Relaxed structures: KLaTiNbO6

In KLaTiNbO6, every K atom was replaced by Li, Na, Rb or Cs. Each began in the structure of KLaTiNbO6, and the atoms and the lattice relaxed within its symmetry.

RbLaTiNbO6 (F-43m), held on the lattice of KLaTiNbO6, relaxed in PBEsol (Quantum ESPRESSO):
{"group": "F-43m", "cell": {"a": 7.885}, "sites": [["La", "4c", 0.25, 0.25, 0.25], ["Nb", "4a", 0, 0, 0], ["O", "24f", 0, 0, 0.2519], ["Rb", "4d", 0.25, 0.25, 0.75], ["Ti", "4b", 0, 0, 0.5]]}
